Relaxed structures: Pt6BSi17P12

A second B atom was put on Si sites at different distances from the first, in B-doped PtSi3P2. All runs used one cell of 36 atoms, in which the atoms and the lattice relaxed.

Pt6BSi17P12 (P1), relaxed in r2SCAN:
36
Lattice="6.5099 -5.2263 0.0228 -4.362 0.3825 -8.0382 7.9492 5.217 0.0326" pbc="T T T"
Si -0.371 -1.685 -7.181
Si 2.827 3.536 -7.155
Si 4.469 -1.658 -7.123
Si -0.951 1.61 -6.447
Si 3.88 1.592 -6.409
Si 8.721 1.593 -6.441
Si -2.972 0.45 -6.084
Si 1.825 0.477 -6.061
Si 6.663 0.483 -6.047
P 2.968 -1.396 -5.371
P 7.818 -1.401 -5.385
P 6.151 3.806 -5.346
Pt 0.487 1.708 -4.477
Pt 5.318 1.691 -4.432
Pt 10.121 1.696 -4.435
Si -0.439 -0.375 -3.867
Si 9.162 -0.382 -3.859
Si 4.29 -0.368 -3.821
P 5.46 -2.17 -3.162
P 3.782 3.033 -3.137
P 8.688 3.119 -2.984
Si 3.716 -3.488 -2.576
Si 2.023 1.707 -2.589
Si 6.902 1.766 -2.573
P 3.087 -0.127 -1.85
P 8.06 -0.027 -1.897
P 12.904 -0.022 -1.869
B 1.595 -1.393 -1.403
Si 6.306 -1.318 -1.284
Si 11.152 -1.309 -1.252
P 7.482 -3.089 -0.595
P 5.799 2.126 -0.607
P 10.51 2.262 -0.641
Pt 0.066 -0.047 -0.04
Pt 4.791 -0.006 0.002
Pt 9.631 0.023 0.019

Pt6BSi17P12 (P1), relaxed in r2SCAN+rVV10:
36
Lattice="6.4923 -5.2197 0.0238 -4.3506 0.383 -8.0225 7.9251 5.2072 0.0336" pbc="T T T"
Si -0.369 -1.682 -7.166
Si 4.457 -1.654 -7.107
Si 2.82 3.53 -7.14
Si -0.949 1.609 -6.433
Si 3.868 1.589 -6.394
Si 8.698 1.589 -6.429
Si -2.967 0.448 -6.072
Si 1.816 0.473 -6.05
Si 6.642 0.48 -6.035
P 2.956 -1.395 -5.361
P 7.792 -1.402 -5.374
P 6.13 3.797 -5.334
Pt 0.486 1.707 -4.467
Pt 5.303 1.689 -4.421
Pt 10.091 1.694 -4.423
Si -0.436 -0.375 -3.862
Si 9.136 -0.384 -3.853
Si 4.277 -0.368 -3.813
P 5.446 -2.167 -3.157
P 3.773 3.028 -3.131
P 8.665 3.111 -2.978
Si 3.705 -3.483 -2.568
Si 2.017 1.703 -2.583
Si 6.881 1.762 -2.567
P 8.038 -0.03 -1.891
P 12.87 -0.025 -1.862
P 3.079 -0.128 -1.844
B 1.584 -1.389 -1.393
Si 6.286 -1.318 -1.279
Si 11.12 -1.309 -1.246
P 7.461 -3.087 -0.59
P 5.781 2.12 -0.602
P 10.475 2.256 -0.635
Pt 0.067 -0.047 -0.045
Pt 4.774 -0.005 -0.001
Pt 9.602 0.024 0.017

Pt3BSi8P6 (P1), close pair, relaxed in r2SCAN:
36
Lattice="6.5086 -5.2026 0.0283 -4.3515 0.4011 -8.0036 7.944 5.1889 0.0116" pbc="T T T"
Si -0.366 -1.643 -7.165
Si 4.467 -1.613 -7.094
Si 2.831 3.541 -7.138
Si 8.703 1.59 -6.477
Si -0.954 1.634 -6.432
Si 3.883 1.599 -6.409
Si -2.956 0.478 -6.029
Si 1.822 0.515 -6.035
Si 6.662 0.485 -6.021
P 2.945 -1.37 -5.363
P 7.808 -1.387 -5.36
P 6.135 3.776 -5.357
Pt 0.459 1.721 -4.452
Pt 10.077 1.707 -4.497
Pt 5.314 1.664 -4.418
Si 9.173 -0.374 -3.852
Si 4.272 -0.398 -3.793
Si -0.459 -0.346 -3.848
P 5.328 -2.279 -3.095
P 3.775 3.01 -3.142
P 8.667 3.111 -3.021
Si 2.006 1.706 -2.589
Si 6.902 1.756 -2.576
B 4.044 -3.42 -2.181
P 3.079 -0.121 -1.854
P 8.056 -0.033 -1.905
P 12.817 0.075 -1.91
B 1.666 -1.434 -1.461
Si 6.289 -1.311 -1.295
Si 11.141 -1.287 -1.261
P 10.639 2.171 -0.805
P 7.482 -3.067 -0.596
P 5.799 2.132 -0.626
Pt 0.05 -0.028 -0.032
Pt 4.78 0.011 -0.013
Pt 9.639 0.034 -0.004

Pt3BSi8P6 (P1), close pair, relaxed in PBEsol (doubtful: this method may have relaxed the cell to another structure than the given one):
36
Lattice="6.439 -5.188 0.0201 -4.2964 0.3984 -7.9536 7.8537 5.1676 0.0065" pbc="T T T"
Si -0.327 -1.666 -7.151
Si 4.426 -1.592 -7.05
Si 2.824 3.536 -7.086
Si -0.942 1.633 -6.397
Si 3.853 1.586 -6.362
Si 8.683 1.586 -6.417
Si -2.936 0.455 -5.987
Si 1.787 0.499 -6.003
Si 6.617 0.496 -5.995
P 6.078 3.736 -5.351
P 2.9 -1.376 -5.326
P 7.728 -1.387 -5.333
Pt 0.453 1.73 -4.425
Pt 5.274 1.666 -4.387
Pt 10.051 1.697 -4.38
Si -0.438 -0.36 -3.84
Si 4.233 -0.388 -3.779
Si 9.105 -0.375 -3.83
P 5.236 -2.292 -3.111
P 3.753 2.986 -3.12
P 8.616 3.1 -2.981
Si 1.978 1.706 -2.57
Si 6.843 1.75 -2.559
B 3.842 -3.444 -2.355
P 7.974 -0.06 -1.889
P 12.67 0.094 -1.931
P 3.037 -0.128 -1.823
B 1.598 -1.395 -1.376
Si 6.189 -1.328 -1.311
Si 11.032 -1.284 -1.252
P 10.502 2.165 -0.829
P 7.385 -3.065 -0.584
P 5.739 2.112 -0.606
Pt 0.068 -0.036 -0.075
Pt 4.712 0.019 -0.037
Pt 9.529 0.051 -0.023

Pt3BSi8P6 (P1), close pair, relaxed in r2SCAN+rVV10:
36
Lattice="6.4905 -5.198 0.029 -4.3362 0.406 -7.9784 7.9165 5.1775 0.0075" pbc="T T T"
Si -0.355 -1.642 -7.148
Si 4.456 -1.606 -7.072
Si 2.828 3.539 -7.116
Si 8.689 1.59 -6.454
Si -0.951 1.638 -6.415
Si 3.872 1.599 -6.389
Si -2.945 0.476 -6.007
Si 1.815 0.513 -6.018
Si 6.648 0.485 -6.004
P 2.934 -1.368 -5.345
P 7.786 -1.386 -5.344
P 6.117 3.764 -5.348
Pt 10.063 1.701 -4.466
Pt 0.458 1.722 -4.439
Pt 5.301 1.662 -4.404
Si 4.262 -0.396 -3.784
Si 9.153 -0.375 -3.838
Si -0.453 -0.346 -3.839
P 5.306 -2.278 -3.095
P 3.765 3.003 -3.134
P 8.645 3.105 -3.009
Si 1.999 1.704 -2.58
Si 6.883 1.751 -2.569
B 3.998 -3.422 -2.216
P 8.03 -0.04 -1.898
P 12.772 0.076 -1.913
P 3.068 -0.121 -1.844
B 1.649 -1.423 -1.436
Si 6.264 -1.316 -1.296
Si 11.109 -1.29 -1.256
P 10.599 2.163 -0.809
P 7.454 -3.066 -0.592
P 5.781 2.125 -0.623
Pt 0.054 -0.029 -0.038
Pt 4.762 0.011 -0.02
Pt 9.607 0.033 -0.007

Pt3BSi8P6 (P1), middle pair, relaxed in r2SCAN:
36
Lattice="6.5185 -5.2054 0.0007 -4.342 0.379 -8.0109 7.9462 5.1795 0.0151" pbc="T T T"
Pt 2.112 -4.753 -7.95
Si -0.364 -1.631 -7.134
Si 4.458 -1.634 -7.077
Si 2.833 3.52 -7.106
Si -0.947 1.607 -6.471
Si 3.889 1.558 -6.381
Si 8.666 1.614 -6.339
Si 6.634 0.433 -6.001
Si -2.958 0.474 -6.043
Si 1.835 0.472 -6.017
P 7.835 -1.411 -5.378
P 6.113 3.743 -5.318
P 3.092 -1.302 -5.225
Pt 0.45 1.724 -4.475
Pt 5.279 1.575 -4.399
Pt 10.15 1.695 -4.446
Si 9.189 -0.402 -3.854
Si -0.461 -0.346 -3.861
B 4.302 -0.437 -3.845
P 5.404 -1.993 -3.247
P 3.765 2.959 -3.124
P 8.646 3.061 -3.08
Si 3.795 -3.432 -2.616
Si 1.984 1.646 -2.591
Si 6.875 1.702 -2.569
P 3.248 -0.154 -2.053
P 8.085 -0.041 -1.9
P 12.896 -0.037 -1.879
B 1.979 -1.612 -1.779
Si 6.304 -1.294 -1.337
Si 11.14 -1.33 -1.274
P 7.457 -3.058 -0.601
P 5.813 2.115 -0.603
P 10.576 2.176 -0.637
Pt 4.8 -0.008 -0.022
Pt 9.634 0.012 -0.002

Pt3BSi8P6 (P1), middle pair, relaxed in PBEsol (doubtful: this method may have relaxed the cell to another structure than the given one):
36
Lattice="6.4189 -5.1933 0.0355 -4.3149 0.3825 -7.9763 7.8195 5.1609 0.0536" pbc="T T T"
Si -0.378 -1.672 -7.113
Si 2.801 3.489 -7.081
Si 4.361 -1.606 -6.993
Si -0.962 1.615 -6.411
Si 8.594 1.567 -6.361
Si 3.798 1.54 -6.307
Si -2.955 0.414 -6.034
Si 1.744 0.435 -5.961
Si 6.527 0.442 -5.953
P 7.691 -1.415 -5.329
P 5.989 3.689 -5.267
P 3.005 -1.301 -5.133
Pt 2.156 -3.463 -4.423
Pt 0.422 1.741 -4.43
Pt 5.175 1.556 -4.334
Si -0.45 -0.379 -3.877
Si 9.046 -0.396 -3.821
B 4.185 -0.439 -3.75
P 5.288 -1.997 -3.207
P 3.721 2.973 -3.103
P 8.557 3.074 -2.964
Si 1.965 1.673 -2.555
Si 3.688 -3.438 -2.548
Si 6.774 1.713 -2.541
P 3.137 -0.159 -1.969
P 7.958 -0.055 -1.852
P 12.734 -0.044 -1.822
B 1.606 -1.361 -1.424
Si 6.18 -1.317 -1.293
Si 10.981 -1.318 -1.207
P 5.711 2.088 -0.567
P 10.329 2.233 -0.607
P 7.35 -3.066 -0.539
Pt 0.093 -0.05 -0.085
Pt 4.702 -0.004 -0.009
Pt 9.479 0.036 0.024

Pt3BSi8P6 (P1), middle pair, relaxed in r2SCAN+rVV10:
36
Lattice="6.4961 -5.2009 0.0076 -4.3351 0.3792 -7.9939 7.916 5.1715 0.024" pbc="T T T"
Pt 2.113 -4.76 -7.942
Si -0.366 -1.633 -7.118
Si 4.435 -1.631 -7.051
Si 2.825 3.51 -7.091
Si -0.951 1.608 -6.452
Si 3.867 1.552 -6.357
Si 8.637 1.607 -6.323
Si 6.606 0.429 -5.981
Si -2.953 0.464 -6.033
Si 1.817 0.466 -5.999
P 7.803 -1.413 -5.36
P 6.083 3.731 -5.297
P 3.071 -1.303 -5.202
Pt 0.442 1.724 -4.461
Pt 5.255 1.57 -4.379
Pt 10.11 1.69 -4.424
Si -0.461 -0.35 -3.856
B 4.28 -0.436 -3.828
Si 9.155 -0.404 -3.839
P 5.378 -1.991 -3.234
P 3.751 2.957 -3.114
P 8.616 3.056 -3.06
Si 3.776 -3.433 -2.603
Si 1.973 1.649 -2.58
Si 6.849 1.698 -2.557
P 3.227 -0.148 -2.03
P 8.056 -0.043 -1.887
P 12.855 -0.042 -1.86
B 1.937 -1.584 -1.736
Si 6.277 -1.295 -1.326
Si 11.101 -1.331 -1.257
P 7.428 -3.055 -0.588
P 5.791 2.108 -0.594
P 10.528 2.176 -0.623
Pt 4.778 -0.006 -0.02
Pt 9.598 0.012 0.005

Pt3BSi8P6 (P1), far pair, relaxed in r2SCAN:
36
Lattice="6.5241 -5.2042 0.0482 -4.3828 0.4064 -7.9344 7.9643 5.1919 0.0277" pbc="T T T"
Pt 0.373 0.44 -7.848
Si -0.379 -1.663 -7.071
Si 2.841 3.554 -7.06
Si 4.585 -1.772 -6.971
Si 8.734 1.597 -6.356
B -1.083 1.68 -6.363
Si 3.882 1.601 -6.332
Si -2.804 0.585 -6.061
Si 1.86 0.47 -5.979
Si 6.678 0.494 -5.95
P 2.995 -1.397 -5.296
P 7.81 -1.385 -5.304
P 6.151 3.816 -5.284
Pt 0.431 1.71 -4.519
Pt 5.32 1.704 -4.364
Pt 10.153 1.699 -4.378
Si -0.442 -0.366 -3.836
Si 9.173 -0.368 -3.804
Si 4.292 -0.344 -3.743
P 5.448 -2.149 -3.109
P 3.757 3.019 -3.111
P 8.694 3.108 -2.942
Si 1.974 1.711 -2.603
Si 3.719 -3.479 -2.529
Si 6.906 1.766 -2.515
P 3.045 -0.099 -1.796
P 8.061 -0.028 -1.839
P 12.925 -0.023 -1.822
B 1.588 -1.388 -1.357
Si 6.29 -1.288 -1.213
Si 11.175 -1.312 -1.216
P 7.495 -3.067 -0.563
P 5.788 2.121 -0.561
P 10.521 2.238 -0.617
Pt 0.098 -0.035 -0.04
Pt 9.659 -0.022 0.047

Pt3BSi8P6 (P1), far pair, relaxed in PBEsol:
36
Lattice="6.4349 -5.1834 0.0382 -4.3269 0.3845 -7.9398 7.8625 5.1802 0.0416" pbc="T T T"
Pt 0.325 0.44 -7.884
Si -0.372 -1.667 -7.078
Si 2.816 3.536 -7.052
Si 4.566 -1.79 -6.97
B -0.991 1.646 -6.374
Si 8.647 1.58 -6.367
Si 3.823 1.573 -6.32
Si -2.746 0.591 -6.069
Si 1.776 0.453 -5.99
Si 6.579 0.488 -5.953
P 2.944 -1.408 -5.32
P 7.691 -1.395 -5.313
P 6.051 3.783 -5.28
Pt 0.411 1.714 -4.501
Pt 5.246 1.697 -4.356
Pt 10.025 1.7 -4.371
Si -0.434 -0.377 -3.86
Si 9.056 -0.368 -3.818
Si 4.217 -0.348 -3.749
P 5.382 -2.146 -3.112
P 3.716 2.999 -3.103
P 8.602 3.092 -2.943
Si 1.928 1.705 -2.591
Si 3.66 -3.475 -2.526
Si 6.812 1.761 -2.512
P 2.999 -0.111 -1.78
P 7.965 -0.042 -1.835
P 12.785 -0.029 -1.812
B 1.542 -1.383 -1.348
Si 6.185 -1.282 -1.204
Si 11.026 -1.302 -1.213
P 10.36 2.233 -0.593
P 7.403 -3.049 -0.542
P 5.712 2.104 -0.543
Pt 0.112 -0.034 -0.066
Pt 9.521 -0.001 0.035

Pt3BSi8P6 (P1), far pair, relaxed in r2SCAN+rVV10:
36
Lattice="6.5084 -5.1974 0.05 -4.3723 0.4088 -7.9162 7.9419 5.181 0.0273" pbc="T T T"
Pt 0.367 0.443 -7.831
Si -0.377 -1.66 -7.053
Si 4.578 -1.768 -6.955
Si 2.834 3.551 -7.043
Si 3.871 1.601 -6.316
Si 8.715 1.592 -6.345
B -1.079 1.68 -6.347
Si 1.855 0.466 -5.966
Si -2.801 0.586 -6.045
Si 6.66 0.494 -5.936
P 2.986 -1.397 -5.284
P 7.785 -1.384 -5.292
P 6.129 3.808 -5.272
Pt 0.428 1.708 -4.511
Pt 5.306 1.702 -4.352
Pt 10.126 1.695 -4.364
Si -0.439 -0.366 -3.83
Si 9.149 -0.369 -3.796
Si 4.282 -0.343 -3.733
P 5.435 -2.147 -3.103
P 3.747 3.014 -3.107
P 8.673 3.1 -2.936
Si 1.967 1.707 -2.599
Si 3.709 -3.475 -2.52
Si 6.888 1.762 -2.509
P 3.036 -0.1 -1.787
P 8.04 -0.03 -1.832
P 12.895 -0.027 -1.816
B 1.575 -1.381 -1.344
Si 6.272 -1.288 -1.207
Si 11.146 -1.312 -1.211
P 7.476 -3.065 -0.559
P 5.77 2.114 -0.557
P 10.487 2.232 -0.612
Pt 0.099 -0.036 -0.046
Pt 9.632 -0.021 0.044

PtSi3P2 (P1), relaxed in r2SCAN+rVV10:
36
Lattice="6.5541 -5.2253 0.0016 -4.3624 0.3859 -8.0653 8.0075 5.2216 -0.0004" pbc="T T T"
Si -0.323 -1.664 -7.169
Si 4.531 -1.665 -7.169
Si 2.83 3.559 -7.17
Si -0.93 1.602 -6.482
Si 3.923 1.601 -6.481
Si 8.777 1.6 -6.481
Si -2.976 0.493 -6.082
Si 1.878 0.492 -6.082
Si 6.732 0.491 -6.081
P 3.019 -1.404 -5.423
P 7.873 -1.406 -5.423
P 6.172 3.819 -5.424
Pt 0.508 1.694 -4.497
Pt 5.362 1.693 -4.497
Pt 10.216 1.691 -4.496
Si -0.474 -0.371 -3.91
Si 4.38 -0.372 -3.909
Si 9.233 -0.373 -3.909
P 5.529 -2.172 -3.188
P 3.829 3.053 -3.19
P 8.682 3.051 -3.189
Si 3.768 -3.484 -2.624
Si 2.068 1.74 -2.625
Si 6.922 1.739 -2.625
P 3.276 -0.024 -1.937
P 8.13 -0.026 -1.937
P 12.984 -0.027 -1.936
Si 1.518 -1.31 -1.303
Si 6.372 -1.311 -1.303
Si 11.226 -1.312 -1.302
P 7.553 -3.091 -0.638
P 5.853 2.133 -0.639
P 10.707 2.131 -0.638
Pt 6.553 -5.223 0.001
Pt 4.852 0.001 0
Pt 9.706 0 0
